Relaxed structures from a DFT study of Zn on Mo's site in MoS2 (R3m)

They can include metastable forms and reference structures, such as a clean host or a free molecule. Learned potentials proposed many of the starting structures, and made any amorphous part.

A periodic cell (Mo31S64Zn, charge +1, atomic moments summing to 0.8 μB), relaxed in r2SCAN+rVV10:
96
Lattice="-12.7017 0 0 -6.3508 -11 0 -6.3508 -3.6667 12.3898" pbc="T T T"
Zn -6.352 -10.933 0.037
Mo -14.298 -8.25 0
Mo -12.705 -5.498 0
Mo -11.076 -2.773 0.006
Mo -7.929 -2.748 0.001
Mo -9.493 -0.037 0.007
S -15.907 -9.169 1.544
S -9.498 -9.171 1.532
S -12.702 -3.658 1.546
S -12.701 -9.157 1.558
S -6.351 -9.023 1.584
S -14.289 -6.419 1.557
S -11.118 -6.422 1.555
S -7.945 -6.371 1.554
S -4.758 -6.366 1.561
S -9.509 -3.68 1.56
S -6.348 -3.652 1.564
S -3.188 -3.674 1.558
S -11.03 -0.962 1.589
S -1.656 -0.953 1.572
S -7.909 -0.921 1.559
S -4.78 -0.917 1.55
S -19.053 -10.99 4.644
S -15.876 -10.992 4.644
S -12.702 -10.991 4.643
S -9.527 -10.992 4.644
S -17.464 -8.239 4.645
S -14.291 -8.241 4.644
S -11.112 -8.241 4.645
S -7.939 -8.239 4.646
S -15.878 -5.49 4.644
S -12.702 -5.488 4.644
S -9.526 -5.49 4.644
S -6.351 -5.491 4.645
S -14.29 -2.741 4.645
S -11.113 -2.741 4.645
S -7.939 -2.742 4.645
S -4.763 -2.741 4.645
Mo -19.053 -12.824 6.195
Mo -15.877 -12.824 6.196
Mo -12.703 -12.824 6.196
Mo -9.528 -12.825 6.196
Mo -17.465 -10.074 6.195
Mo -14.291 -10.074 6.196
Mo -11.115 -10.074 6.196
Mo -7.94 -10.074 6.195
Mo -15.879 -7.323 6.197
Mo -12.703 -7.323 6.195
Mo -9.527 -7.322 6.198
Mo -6.352 -7.324 6.196
Mo -14.291 -4.574 6.196
Mo -11.114 -4.574 6.197
Mo -7.94 -4.575 6.197
Mo -4.764 -4.575 6.197
S -19.053 -10.991 7.746
S -15.877 -10.991 7.749
S -12.702 -10.991 7.748
S -9.527 -10.991 7.749
S -17.465 -8.241 7.75
S -14.289 -8.241 7.747
S -11.115 -8.241 7.747
S -7.939 -8.241 7.75
S -15.877 -5.491 7.75
S -12.702 -5.491 7.748
S -14.29 -2.741 7.749
S -7.938 -2.742 7.749
S -4.764 -2.742 7.749
S -9.527 -5.49 7.75
S -6.351 -5.492 7.751
S -11.114 -2.741 7.75
S -19.057 -12.822 10.828
S -15.852 -12.832 10.84
S -12.7 -12.7 10.811
S -20.64 -10.087 10.833
S -17.471 -10.085 10.832
S -14.296 -10.033 10.83
S -11.108 -10.034 10.827
S -19.05 -7.322 10.845
S -15.865 -7.339 10.834
S -12.702 -7.317 10.824
S -9.539 -7.343 10.827
S -17.41 -4.611 10.837
S -14.271 -4.585 10.835
S -11.138 -4.585 10.829
S -8.002 -4.615 10.814
S -22.259 -12.839 10.851
Mo -19.053 -14.648 12.388
Mo -17.462 -11.917 12.385
Mo -14.276 -11.839 12.381
Mo -11.127 -11.83 12.388
Mo -15.882 -9.16 12.388
Mo -9.524 -9.162 12.388
Mo -12.702 -9.129 12.387
Mo -11.124 -6.415 12.386
Mo -7.979 -6.442 12.387
Mo -9.557 -3.702 12.376

A periodic cell (Mo31S64Zn, charge -2, atomic moments summing to 1.7 μB), relaxed in r2SCAN+rVV10:
96
Lattice="-12.7017 0 0 -6.3508 -11 0 -6.3508 -3.6667 12.3898" pbc="T T T"
Mo -12.701 -10.998 0.001
Zn -6.351 -10.958 0.034
Mo -14.293 -8.249 0.003
Mo -11.109 -8.249 0.001
Mo -7.938 -8.145 0
Mo -4.763 -8.149 0.002
Mo -12.702 -5.502 0.003
Mo -9.518 -5.478 0
Mo -6.35 -5.463 -0.001
Mo -3.183 -5.478 0.001
Mo -14.302 -2.792 0.005
Mo -11.101 -2.792 0.009
Mo -7.929 -2.744 0.001
Mo -4.772 -2.743 0
Mo -9.479 -0.04 0.006
Mo -3.226 -0.041 0
S -15.904 -9.17 1.537
S -9.497 -9.172 1.533
S -12.7 -9.159 1.556
S -6.353 -9.033 1.574
S -14.295 -6.416 1.555
S -11.109 -6.417 1.554
S -7.941 -6.357 1.569
S -4.76 -6.358 1.568
S -12.703 -3.67 1.556
S -9.515 -3.667 1.564
S -3.186 -3.665 1.563
S -6.35 -3.649 1.561
S -11.049 -0.944 1.573
S -7.911 -0.922 1.567
S -4.789 -0.922 1.566
S -1.651 -0.94 1.565
S -19.052 -10.989 4.63
S -15.876 -10.991 4.634
S -12.702 -10.99 4.637
S -9.527 -10.991 4.634
S -17.465 -8.238 4.635
S -14.291 -8.24 4.636
S -11.112 -8.24 4.636
S -7.939 -8.237 4.635
S -15.878 -5.489 4.638
S -12.702 -5.489 4.635
S -9.526 -5.489 4.638
S -6.351 -5.489 4.64
S -14.29 -2.74 4.635
S -11.113 -2.74 4.635
S -7.938 -2.74 4.639
S -4.763 -2.74 4.639
Mo -19.053 -12.822 6.189
Mo -15.877 -12.823 6.191
Mo -12.702 -12.822 6.194
Mo -9.526 -12.823 6.191
Mo -17.465 -10.073 6.188
Mo -14.289 -10.074 6.191
Mo -11.114 -10.074 6.191
Mo -7.939 -10.073 6.188
Mo -15.877 -7.322 6.192
Mo -12.702 -7.323 6.189
Mo -9.526 -7.322 6.192
Mo -6.351 -7.323 6.192
Mo -14.29 -4.573 6.191
Mo -11.114 -4.573 6.191
Mo -7.939 -4.573 6.195
Mo -4.763 -4.573 6.195
S -19.053 -10.989 7.744
S -15.878 -10.989 7.747
S -12.702 -10.988 7.748
S -9.526 -10.99 7.747
S -17.465 -8.241 7.747
S -14.289 -8.239 7.745
S -11.115 -8.239 7.745
S -7.939 -8.241 7.747
S -15.877 -5.489 7.749
S -12.702 -5.491 7.745
S -9.527 -5.489 7.749
S -14.289 -2.739 7.747
S -11.114 -2.739 7.747
S -6.351 -5.49 7.752
S -7.939 -2.739 7.751
S -4.763 -2.739 7.751
S -19.053 -12.825 10.838
S -12.703 -12.71 10.83
S -20.644 -10.083 10.84
S -17.461 -10.082 10.839
S -14.293 -10.024 10.821
S -11.11 -10.027 10.823
S -19.052 -7.334 10.844
S -15.871 -7.328 10.832
S -12.702 -7.314 10.829
S -9.532 -7.329 10.831
S -14.268 -4.587 10.829
S -11.139 -4.588 10.825
S -7.992 -4.601 10.842
S -22.255 -12.839 10.86
S -15.849 -12.838 10.857
S -17.42 -4.599 10.852

A periodic cell (Mo31S64Zn, atomic moments summing to 1.7 μB), relaxed in r2SCAN+rVV10:
96
Lattice="-12.7017 0 0 -6.3508 -11 0 -6.3508 -3.6667 12.3898" pbc="T T T"
Zn -6.35 -10.975 0.042
Mo -14.294 -8.247 0.001
Mo -4.775 -8.179 -0.001
Mo -15.872 -5.495 -0.001
Mo -12.702 -5.494 0.001
Mo -9.53 -5.495 -0.001
Mo -11.059 -2.773 0.007
Mo -7.924 -2.752 0.001
Mo -9.482 -0.033 0.007
S -15.898 -9.17 1.544
S -9.507 -9.172 1.537
S -12.704 -3.644 1.544
S -12.7 -9.154 1.557
S -6.353 -9.05 1.575
S -14.285 -6.415 1.559
S -11.118 -6.416 1.558
S -7.945 -6.377 1.559
S -4.757 -6.375 1.56
S -9.501 -3.683 1.564
S -6.349 -3.657 1.564
S -3.198 -3.679 1.559
S -11.019 -0.969 1.589
S -1.672 -0.962 1.573
S -7.906 -0.92 1.561
S -4.788 -0.918 1.556
S -19.053 -10.994 4.641
S -15.876 -10.995 4.642
S -12.702 -10.994 4.643
S -9.528 -10.995 4.642
S -17.465 -8.242 4.642
S -14.291 -8.245 4.643
S -11.112 -8.245 4.643
S -7.939 -8.242 4.642
S -15.878 -5.494 4.643
S -12.702 -5.493 4.643
S -9.526 -5.494 4.644
S -6.352 -5.495 4.645
S -14.291 -2.745 4.642
S -11.113 -2.746 4.643
S -7.939 -2.744 4.645
S -4.763 -2.744 4.644
Mo -19.053 -12.829 6.195
Mo -15.878 -12.827 6.197
Mo -12.702 -12.827 6.198
Mo -9.526 -12.827 6.197
Mo -17.464 -10.077 6.194
Mo -14.289 -10.078 6.197
Mo -11.114 -10.079 6.197
Mo -7.94 -10.077 6.195
Mo -15.878 -7.327 6.197
Mo -12.702 -7.328 6.195
Mo -9.526 -7.327 6.197
Mo -6.351 -7.328 6.197
Mo -14.29 -4.577 6.197
Mo -11.114 -4.578 6.197
Mo -7.939 -4.578 6.199
Mo -4.763 -4.578 6.198
S -19.053 -10.994 7.747
S -14.29 -8.244 7.749
S -11.115 -8.244 7.749
S -12.702 -5.495 7.749
S -15.878 -10.994 7.751
S -12.702 -10.994 7.752
S -9.526 -10.994 7.752
S -17.465 -8.244 7.751
S -7.939 -8.245 7.752
S -15.878 -5.494 7.752
S -9.527 -5.495 7.752
S -6.351 -5.494 7.753
S -14.29 -2.744 7.752
S -11.115 -2.744 7.752
S -7.939 -2.744 7.753
S -4.764 -2.744 7.753
S -19.055 -12.82 10.831
S -15.859 -12.836 10.843
S -12.703 -12.726 10.824
S -20.635 -10.082 10.833
S -17.47 -10.08 10.831
S -14.295 -10.041 10.827
S -11.108 -10.043 10.83
S -19.051 -7.309 10.85
S -15.857 -7.343 10.831
S -12.702 -7.323 10.825
S -9.547 -7.346 10.829
S -17.399 -4.62 10.84
S -14.267 -4.585 10.834
S -11.142 -4.586 10.828
S -8.014 -4.623 10.822
S -22.25 -12.84 10.852
Mo -19.052 -14.653 12.388
Mo -17.461 -11.912 12.387
Mo -14.283 -11.844 12.385
Mo -12.702 -9.14 12.388
Mo -11.127 -6.417 12.387
Mo -7.991 -6.437 12.388
Mo -9.571 -3.695 12.383

A periodic cell (Mo31S64Zn, charge -1, atomic moments summing to 2.6 μB), relaxed in r2SCAN+rVV10:
96
Lattice="-12.7017 0 0 -6.3508 -11 0 -6.3508 -3.6667 12.3898" pbc="T T T"
Zn -19.051 -10.991 0.034
Mo -12.702 -10.998 0.001
Mo -14.29 -8.246 0.002
Mo -11.114 -8.245 0.001
Mo -4.762 -8.18 0
Mo -12.701 -5.495 0.002
Mo -9.523 -5.493 0
Mo -6.351 -5.481 -0.001
Mo -3.179 -5.493 0
Mo -11.058 -2.78 0.006
Mo -7.926 -2.753 0.001
Mo -4.775 -2.752 0
Mo -1.643 -2.779 0.003
Mo -9.469 -0.027 0.005
Mo -3.233 -0.026 0
S -15.893 -9.169 1.542
S -9.511 -9.17 1.54
S -12.702 -3.646 1.543
S -12.701 -9.16 1.557
S -6.352 -9.073 1.57
S -14.288 -6.413 1.557
S -11.115 -6.414 1.557
S -7.941 -6.382 1.564
S -4.761 -6.382 1.564
S -9.5 -3.682 1.567
S -6.35 -3.662 1.561
S -3.201 -3.68 1.565
S -11.032 -0.961 1.581
S -1.667 -0.958 1.574
S -7.909 -0.925 1.567
S -4.79 -0.924 1.565
S -19.052 -10.996 4.638
S -15.876 -10.997 4.64
S -12.702 -10.997 4.641
S -9.527 -10.997 4.64
S -17.465 -8.245 4.64
S -14.291 -8.247 4.64
S -11.112 -8.247 4.64
S -7.939 -8.245 4.64
S -15.878 -5.496 4.641
S -12.702 -5.494 4.64
S -9.526 -5.496 4.642
S -6.351 -5.496 4.643
S -14.29 -2.747 4.64
S -11.113 -2.747 4.64
S -7.938 -2.746 4.643
S -4.763 -2.746 4.643
Mo -19.053 -12.83 6.193
Mo -15.877 -12.83 6.195
Mo -12.702 -12.829 6.198
Mo -9.526 -12.83 6.195
Mo -17.465 -10.079 6.193
Mo -14.289 -10.08 6.195
Mo -11.114 -10.08 6.195
Mo -7.939 -10.079 6.194
Mo -15.877 -7.329 6.195
Mo -12.701 -7.33 6.193
Mo -9.526 -7.329 6.196
Mo -6.351 -7.33 6.195
Mo -14.29 -4.58 6.195
Mo -11.113 -4.58 6.196
Mo -7.939 -4.58 6.198
Mo -4.763 -4.58 6.197
S -19.052 -10.996 7.748
S -14.289 -8.246 7.748
S -11.115 -8.246 7.748
S -12.702 -5.497 7.748
S -15.877 -10.996 7.751
S -12.702 -10.996 7.751
S -9.526 -10.996 7.751
S -17.465 -8.246 7.751
S -7.938 -8.246 7.751
S -15.877 -5.496 7.751
S -9.527 -5.497 7.751
S -6.351 -5.496 7.754
S -14.29 -2.746 7.751
S -11.114 -2.746 7.751
S -7.939 -2.746 7.754
S -4.763 -2.746 7.754
S -19.053 -12.826 10.835
S -15.863 -12.837 10.849
S -12.702 -12.747 10.827
S -20.638 -10.08 10.836
S -17.468 -10.079 10.835
S -14.292 -10.048 10.825
S -11.111 -10.049 10.826
S -15.855 -7.343 10.828
S -12.702 -7.327 10.829
S -9.549 -7.344 10.827
S -17.403 -4.615 10.839
S -14.265 -4.59 10.828
S -11.14 -4.59 10.826
S -8.004 -4.616 10.833
S -22.243 -12.838 10.852
S -19.052 -7.311 10.854
Mo -14.292 -11.846 12.388

A periodic cell (Mo31S64Zn, charge -4), relaxed in r2SCAN+rVV10:
96
Lattice="-12.7017 0 0 -6.3508 -11 0 -6.3508 -3.6667 12.3898" pbc="T T T"
Zn -6.352 -10.987 0.018
Mo -14.294 -8.248 0.01
Mo -11.111 -8.248 0.01
Mo -7.96 -8.17 0.011
Mo -4.743 -8.171 0.011
Mo -12.702 -5.491 0.01
Mo -9.5 -5.481 0.007
Mo -6.35 -5.483 0.006
Mo -3.201 -5.48 0.007
Mo -11.06 -2.802 0.01
Mo -7.927 -2.751 0.006
Mo -4.772 -2.751 0.006
Mo -1.642 -2.801 0.011
Mo -9.453 -0.016 0.01
Mo -6.35 -0.025 0.007
Mo -3.249 -0.015 0.012
S -15.891 -9.17 1.546
S -9.514 -9.17 1.546
S -12.702 -3.648 1.546
S -12.703 -9.168 1.558
S -6.352 -9.089 1.565
S -14.295 -6.409 1.558
S -11.109 -6.409 1.557
S -7.937 -6.381 1.577
S -4.764 -6.382 1.578
S -9.499 -3.676 1.577
S -6.35 -3.662 1.564
S -3.202 -3.676 1.578
S -11.054 -0.95 1.563
S -7.914 -0.928 1.577
S -4.788 -0.928 1.578
S -1.648 -0.948 1.565
S -19.052 -10.996 4.617
S -15.876 -10.998 4.629
S -12.702 -10.998 4.631
S -9.527 -10.998 4.629
S -17.466 -8.245 4.629
S -14.29 -8.247 4.63
S -11.113 -8.247 4.63
S -7.938 -8.245 4.629
S -15.878 -5.496 4.632
S -12.702 -5.495 4.63
S -9.525 -5.495 4.631
S -6.35 -5.496 4.634
S -14.291 -2.746 4.629
S -11.112 -2.746 4.629
S -7.938 -2.747 4.634
S -4.764 -2.747 4.634
Mo -19.052 -12.826 6.183
Mo -15.877 -12.83 6.187
Mo -12.701 -12.83 6.192
Mo -9.526 -12.829 6.188
Mo -17.468 -10.081 6.183
Mo -14.287 -10.08 6.188
Mo -11.117 -10.081 6.188
Mo -7.935 -10.082 6.183
Mo -15.877 -7.328 6.188
Mo -12.702 -7.33 6.186
Mo -9.526 -7.327 6.188
Mo -6.351 -7.33 6.187
Mo -14.291 -4.581 6.188
Mo -11.112 -4.581 6.188
Mo -7.938 -4.58 6.192
Mo -4.763 -4.58 6.193
S -19.052 -10.996 7.743
S -15.878 -10.995 7.744
S -12.702 -10.998 7.749
S -9.525 -10.995 7.744
S -17.465 -8.247 7.744
S -14.289 -8.246 7.745
S -11.115 -8.246 7.744
S -7.939 -8.248 7.744
S -15.878 -5.496 7.75
S -12.702 -5.497 7.745
S -9.525 -5.495 7.75
S -14.288 -2.746 7.744
S -11.115 -2.746 7.744
S -6.351 -5.497 7.752
S -7.939 -2.747 7.752
S -4.763 -2.747 7.753
S -14.288 -10.052 10.828
S -11.115 -10.053 10.828
S -15.853 -7.341 10.828
S -12.7 -7.328 10.839
S -9.549 -7.341 10.828
S -14.267 -4.592 10.828
S -11.135 -4.592 10.828
S -22.241 -12.837 10.865
S -19.053 -12.833 10.851
S -15.866 -12.836 10.865
S -12.703 -12.761 10.851
S -20.645 -10.077 10.851
S -17.461 -10.077 10.851
S -19.053 -7.315 10.864
S -17.408 -4.614 10.851
S -7.992 -4.611 10.855

A periodic cell (Mo31S64Zn, charge -3, atomic moments summing to 0.8 μB), relaxed in r2SCAN+rVV10:
96
Lattice="-12.7017 0 0 -6.3508 -11 0 -6.3508 -3.6667 12.3898" pbc="T T T"
Zn -19.05 -10.998 0.029
Mo -14.297 -8.251 0.006
Mo -11.111 -8.249 0.005
Mo -7.955 -8.167 0.004
Mo -4.761 -8.168 0.005
Mo -12.703 -5.497 0.006
Mo -9.512 -5.486 0.003
Mo -6.351 -5.475 0.002
Mo -3.187 -5.486 0.004
Mo -11.063 -2.803 0.011
Mo -7.924 -2.752 0.004
Mo -4.774 -2.75 0.003
Mo -1.634 -2.796 0.007
Mo -9.465 -0.027 0.01
Mo -6.349 -0.01 0.004
Mo -3.236 -0.014 0.005
S -15.9 -9.172 1.544
S -9.512 -9.169 1.544
S -12.704 -3.654 1.547
S -12.704 -9.164 1.556
S -6.356 -9.065 1.559
S -14.294 -6.415 1.557
S -11.111 -6.413 1.556
S -7.939 -6.374 1.57
S -4.762 -6.374 1.569
S -9.497 -3.681 1.572
S -6.348 -3.658 1.565
S -3.199 -3.676 1.569
S -11.037 -0.965 1.571
S -1.654 -0.954 1.564
S -7.909 -0.927 1.57
S -4.786 -0.923 1.568
S -19.053 -10.995 4.626
S -15.876 -10.997 4.633
S -12.702 -10.997 4.637
S -9.527 -10.997 4.633
S -17.466 -8.243 4.633
S -14.291 -8.246 4.635
S -11.112 -8.246 4.635
S -7.938 -8.243 4.633
S -15.878 -5.495 4.636
S -12.702 -5.494 4.634
S -9.525 -5.494 4.636
S -6.351 -5.495 4.639
S -14.291 -2.745 4.632
S -11.112 -2.746 4.633
S -7.938 -2.745 4.639
S -4.764 -2.745 4.639
Mo -19.053 -12.828 6.186
Mo -15.877 -12.829 6.191
Mo -12.701 -12.828 6.196
Mo -9.526 -12.828 6.191
Mo -17.465 -10.079 6.186
Mo -14.289 -10.08 6.191
Mo -11.115 -10.08 6.191
Mo -7.938 -10.079 6.187
Mo -15.878 -7.328 6.191
Mo -12.702 -7.329 6.189
Mo -9.526 -7.327 6.191
Mo -6.351 -7.329 6.191
Mo -14.291 -4.579 6.191
Mo -11.113 -4.579 6.191
Mo -7.939 -4.579 6.195
Mo -4.763 -4.579 6.196
S -19.053 -10.995 7.743
S -15.878 -10.995 7.747
S -9.526 -10.995 7.747
S -17.465 -8.246 7.747
S -14.289 -8.245 7.746
S -11.115 -8.245 7.746
S -7.939 -8.246 7.747
S -12.702 -5.496 7.745
S -14.289 -2.745 7.747
S -11.116 -2.745 7.747
S -12.702 -10.995 7.751
S -15.877 -5.495 7.751
S -9.526 -5.495 7.751
S -6.351 -5.496 7.754
S -7.939 -2.745 7.754
S -4.763 -2.745 7.754
S -19.056 -12.829 10.843
S -12.706 -12.737 10.847
S -20.643 -10.082 10.844
S -17.463 -10.079 10.843
S -14.29 -10.042 10.826
S -11.112 -10.043 10.828
S -15.853 -7.342 10.829
S -12.7 -7.324 10.831
S -9.547 -7.341 10.829
S -14.266 -4.591 10.831
S -11.135 -4.589 10.829
S -7.998 -4.617 10.847
S -22.251 -12.842 10.86
S -15.863 -12.836 10.855
S -19.052 -7.32 10.859
S -17.405 -4.623 10.856

A periodic cell (Mo31S64Zn, charge -2, atomic moments summing to 1.7 μB), relaxed in r2SCAN+rVV10:
96
Lattice="-12.7017 0 0 -6.3508 -11 0 -6.3508 -3.6667 12.3898" pbc="T T T"
Mo -11.109 -8.253 -0.001
Mo -12.704 -5.503 0.008
Mo -9.52 -5.48 0.001
Mo -14.304 -2.794 0.029
Mo -11.099 -2.795 0.031
Mo -7.931 -2.745 0.004
Mo -4.774 -2.745 0.003
Mo -9.48 -0.048 0.013
Mo -6.354 -0.003 0
Mo -3.225 -0.05 0.01
Zn -19.046 -11.041 0.221
S -15.913 -9.17 1.529
S -9.493 -9.171 1.528
S -12.704 -9.162 1.551
S -6.352 -9.042 1.566
S -14.3 -6.424 1.551
S -11.11 -6.425 1.554
S -7.939 -6.369 1.558
S -4.766 -6.369 1.559
S -12.704 -3.683 1.571
S -9.507 -3.678 1.572
S -6.351 -3.654 1.56
S -3.194 -3.678 1.565
S -11.008 -0.973 1.635
S -1.693 -0.971 1.632
S -7.908 -0.924 1.57
S -4.795 -0.923 1.568
S -19.054 -10.992 4.641
S -15.875 -10.993 4.645
S -12.702 -10.992 4.646
S -9.529 -10.993 4.645
S -17.465 -8.241 4.645
S -14.291 -8.243 4.646
S -11.113 -8.243 4.646
S -7.94 -8.241 4.646
S -15.878 -5.492 4.646
S -12.702 -5.492 4.646
S -9.527 -5.493 4.647
S -6.352 -5.492 4.65
S -14.292 -2.745 4.646
S -11.113 -2.745 4.646
S -7.939 -2.743 4.648
S -4.764 -2.743 4.648
Mo -19.054 -12.827 6.199
Mo -15.879 -12.826 6.201
Mo -12.703 -12.824 6.203
Mo -9.528 -12.826 6.201
Mo -17.466 -10.077 6.198
Mo -14.29 -10.076 6.202
Mo -11.116 -10.076 6.203
Mo -7.941 -10.076 6.199
Mo -15.879 -7.324 6.203
Mo -12.703 -7.325 6.2
Mo -9.527 -7.324 6.204
Mo -6.352 -7.326 6.202
Mo -14.292 -4.576 6.203
Mo -11.115 -4.575 6.203
Mo -7.941 -4.575 6.204
Mo -4.764 -4.576 6.204
S -19.054 -10.993 7.754
S -15.878 -10.993 7.759
S -12.703 -10.991 7.76
S -9.527 -10.993 7.759
S -17.466 -8.244 7.758
S -14.29 -8.242 7.757
S -11.116 -8.241 7.758
S -7.94 -8.244 7.758
S -15.879 -5.492 7.762
S -12.703 -5.494 7.757
S -9.526 -5.491 7.763
S -6.352 -5.493 7.762
S -14.29 -2.743 7.759
S -11.115 -2.742 7.759
S -7.939 -2.742 7.762
S -4.765 -2.743 7.761
S -19.053 -12.83 10.837
S -12.703 -12.713 10.818
S -20.642 -10.083 10.842
S -17.465 -10.084 10.842
S -14.297 -10.024 10.819
S -11.111 -10.025 10.814
S -15.882 -7.322 10.841
S -12.704 -7.311 10.828
S -9.522 -7.323 10.84
S -14.275 -4.588 10.83
S -11.132 -4.587 10.829
S -22.257 -12.851 10.855
S -15.85 -12.849 10.856
S -19.052 -7.329 10.862
S -17.457 -4.579 10.899
S -7.95 -4.577 10.894
Mo -20.651 -11.92 12.388
Mo -14.281 -11.822 12.373
Mo -11.122 -11.819 12.372
Mo -9.539 -9.15 12.388
Mo -12.702 -9.129 12.383

A periodic cell (Mo31S64Zn, atomic moments summing to 1.7 μB), relaxed in r2SCAN+rVV10:
96
Lattice="-12.7017 0 0 -6.3508 -11 0 -6.3508 -3.6667 12.3898" pbc="T T T"
Mo -11.114 -8.248 -0.001
Mo -12.706 -5.494 0.004
Mo -11.057 -2.776 0.009
Mo -1.637 -2.773 0.029
Mo -4.775 -2.749 0.004
Mo -3.219 -0.023 0.022
Zn -19.067 -11.026 0.237
S -15.913 -9.18 1.523
S -9.511 -9.161 1.546
S -12.712 -9.157 1.551
S -6.354 -9.04 1.581
S -14.293 -6.425 1.554
S -11.12 -6.418 1.557
S -7.944 -6.377 1.556
S -4.763 -6.385 1.551
S -12.696 -3.656 1.557
S -9.495 -3.688 1.562
S -6.351 -3.66 1.564
S -3.203 -3.69 1.568
S -10.993 -0.988 1.609
S -7.912 -0.921 1.552
S -4.798 -0.919 1.564
S -1.717 -0.988 1.653
S -19.052 -10.995 4.647
S -12.701 -10.995 4.65
S -9.529 -10.995 4.65
S -7.939 -8.243 4.65
S -15.877 -5.495 4.649
S -15.874 -10.995 4.65
S -17.463 -8.243 4.65
S -14.29 -8.245 4.65
S -11.112 -8.245 4.65
S -12.702 -5.493 4.65
S -9.526 -5.495 4.65
S -6.35 -5.495 4.651
S -14.29 -2.748 4.65
S -11.112 -2.747 4.651
S -7.938 -2.745 4.651
S -4.762 -2.745 4.65
Mo -19.053 -12.829 6.201
Mo -15.878 -12.829 6.204
Mo -12.701 -12.827 6.204
Mo -9.526 -12.828 6.203
Mo -17.465 -10.078 6.202
Mo -14.289 -10.078 6.205
Mo -11.114 -10.078 6.205
Mo -7.94 -10.078 6.201
Mo -15.878 -7.327 6.206
Mo -12.701 -7.327 6.203
Mo -9.526 -7.327 6.205
Mo -6.351 -7.329 6.203
Mo -17.464 -4.579 6.204
Mo -14.29 -4.579 6.206
Mo -11.113 -4.579 6.206
Mo -7.939 -4.579 6.204
S -19.052 -10.996 7.754
S -15.877 -10.995 7.759
S -12.701 -10.996 7.759
S -9.526 -10.995 7.759
S -17.465 -8.246 7.758
S -14.289 -8.245 7.757
S -11.113 -8.244 7.757
S -7.938 -8.246 7.758
S -15.877 -5.495 7.761
S -12.701 -5.496 7.758
S -9.524 -5.495 7.761
S -6.35 -5.496 7.759
S -14.289 -2.746 7.759
S -11.114 -2.745 7.759
S -7.938 -2.746 7.758
S -4.763 -2.746 7.759
S -22.254 -12.844 10.83
S -19.054 -12.824 10.83
S -12.705 -12.73 10.828
S -20.637 -10.081 10.832
S -17.474 -10.082 10.835
S -14.298 -10.041 10.825
S -11.108 -10.034 10.821
S -15.859 -7.346 10.831
S -12.695 -7.321 10.823
S -9.531 -7.33 10.841
S -14.257 -4.592 10.825
S -11.118 -4.582 10.84
S -15.859 -12.844 10.853
S -19.056 -7.306 10.863
S -17.405 -4.617 10.854
S -7.948 -4.586 10.894
Mo -19.052 -14.657 12.386
Mo -20.655 -11.919 12.381
Mo -14.282 -11.845 12.38
Mo -11.134 -11.843 12.363
Mo -15.88 -9.161 12.388
Mo -9.523 -9.163 12.387
Mo -12.703 -9.137 12.384
Mo -14.273 -6.42 12.387
Mo -15.831 -3.708 12.373

A periodic cell (Mo31S64Zn, atomic moments summing to 1.7 μB), relaxed in r2SCAN+rVV10:
96
Lattice="-12.7017 0 0 -6.3508 -11 0 -6.3508 -3.6667 12.3898" pbc="T T T"
Mo -12.702 -5.497 0.011
Mo -7.928 -2.75 0.01
Mo -1.646 -2.78 0.029
Mo -9.477 -0.025 0.039
Mo -11.065 -2.777 0.061
Zn -18.999 -11.109 0.475
S -15.898 -9.157 1.542
S -12.692 -9.156 1.545
S -9.487 -9.176 1.506
S -7.937 -6.398 1.534
S -4.764 -6.384 1.547
S -4.788 -0.918 1.547
S -6.351 -9.043 1.56
S -14.291 -6.424 1.558
S -11.111 -6.432 1.552
S -12.708 -3.67 1.579
S -9.482 -3.709 1.58
S -6.348 -3.665 1.563
S -3.214 -3.696 1.569
S -7.887 -0.921 1.572
S -10.912 -1.029 1.732
S -1.746 -1.005 1.655
S -19.054 -10.982 4.646
S -17.464 -8.229 4.649
S -12.705 -5.484 4.648
S -9.525 -5.486 4.649
S -15.871 -10.981 4.652
S -12.701 -10.981 4.651
S -9.531 -10.981 4.652
S -14.291 -8.231 4.651
S -11.112 -8.234 4.65
S -7.94 -8.23 4.651
S -15.88 -5.482 4.651
S -6.352 -5.482 4.651
S -14.294 -2.738 4.65
S -11.112 -2.738 4.651
S -7.937 -2.733 4.652
S -4.765 -2.731 4.651
Mo -19.054 -12.817 6.198
Mo -15.881 -12.813 6.201
Mo -12.704 -12.813 6.206
Mo -9.527 -12.816 6.204
Mo -17.466 -10.065 6.2
Mo -14.288 -10.063 6.207
Mo -11.115 -10.065 6.208
Mo -7.941 -10.065 6.202
Mo -15.879 -7.314 6.205
Mo -12.701 -7.316 6.204
Mo -9.528 -7.316 6.207
Mo -6.352 -7.316 6.204
Mo -14.291 -4.567 6.206
Mo -11.115 -4.573 6.206
Mo -7.941 -4.567 6.205
Mo -4.765 -4.565 6.204
S -19.053 -10.985 7.751
S -15.878 -10.982 7.757
S -12.703 -10.982 7.761
S -9.525 -10.983 7.76
S -17.466 -8.234 7.758
S -14.291 -8.23 7.758
S -11.115 -8.231 7.758
S -7.938 -8.233 7.759
S -15.881 -5.481 7.762
S -12.703 -5.483 7.758
S -9.526 -5.482 7.762
S -6.352 -5.483 7.759
S -14.288 -2.734 7.758
S -11.117 -2.735 7.753
S -7.94 -2.734 7.758
S -4.764 -2.733 7.759
S -22.245 -12.856 10.849
S -19.056 -12.825 10.825
S -15.858 -12.846 10.813
S -12.697 -12.717 10.81
S -20.632 -10.078 10.836
S -17.475 -10.076 10.83
S -14.3 -10.022 10.809
S -11.101 -10.031 10.814
S -12.708 -7.315 10.822
S -9.533 -7.338 10.836
S -14.293 -4.585 10.845
S -11.143 -4.592 10.824
S -19.044 -7.299 10.884
S -15.882 -7.319 10.852
S -7.971 -4.599 10.893
S -17.501 -4.56 10.978
Mo -14.267 -11.849 12.332
Mo -19.055 -14.657 12.382
Mo -20.647 -11.916 12.385
Mo -17.453 -11.919 12.372
Mo -11.124 -11.84 12.355
Mo -15.881 -9.162 12.385
Mo -9.523 -9.163 12.387
Mo -12.702 -9.136 12.375
Mo -11.131 -6.42 12.386
Mo -9.571 -3.705 12.366
